Trigonal In9Al3O2 from first principles

This crystal was built from Sc9Al3O2 (P-3m1) by replacing Sc by In.

How was it computed?
VASP relaxed the cell in PBEsol, with PBE PAW potentials (O, Al, In_d), a 520 eV cutoff, Gaussian smearing of 0.1 eV. A copy was also relaxed with the machine-learned potential PET-OMat-S.

Computing times, on virtual CPUs of a shared Intel Xeon server
Method | k-points | One run
PBEsol (VASP) | 6×6×4 | 4 min on 2 CPUs
r2SCAN (VASP) | 6×6×4 | 4.7 min on 4 CPUs
HSE06 (VASP) | 3×3×2 | 9.1 min on 16 CPUs
PET-OMat-S | n/a | under 1 s on 1 CPU
One run is the wall time to compute the 14-atom cell from scratch, at fixed geometry with those k-points, plus any analysis of its bands, orbitals and charges, which differs between methods.

A machine-learned potential finds that this structure, once disturbed, distorts and gains at least 76 meV per atom. The density of states is a broadened average over interpolated bands, and can be 20% or more from the value at the Fermi level itself.

Where are the atoms?
The crystal is trigonal (P-3m1). Its primitive cell in fractional coordinates:
a, b, c = 6.888, 6.888, 7.428 Å; α, β, γ = 90°, 90°, 120°
O 0.3333 0.6667 0.2266
O 0.6667 0.3333 0.7734
Al 0 0 0
Al 0.3333 0.6667 0.7003
Al 0.6667 0.3333 0.2997
In 0.5 0 0
In 0 0.5 0
In 0.5 0.5 0
In 0.1605 0.8395 0.3379
In 0.8395 0.1605 0.6621
In 0.1605 0.3209 0.3379
In 0.8395 0.6791 0.6621
In 0.6791 0.8395 0.3379
In 0.3209 0.1605 0.6621

What does the calculation predict?
Method | Formation energy (eV/atom) | Volume per atom (Å³) | Density of states within 0.4 eV of E_F (states/eV per atom)
PBEsol | −0.109 | 21.80 | 0.39
PET-OMat-S | n/a | 22.94 | n/a

It has no band gap in PBEsol.

What is known of its stability?
At 0 K, PET-OMat-S finds it unstable, with imaginary vibration at the zone centre (down to 38i cm⁻¹).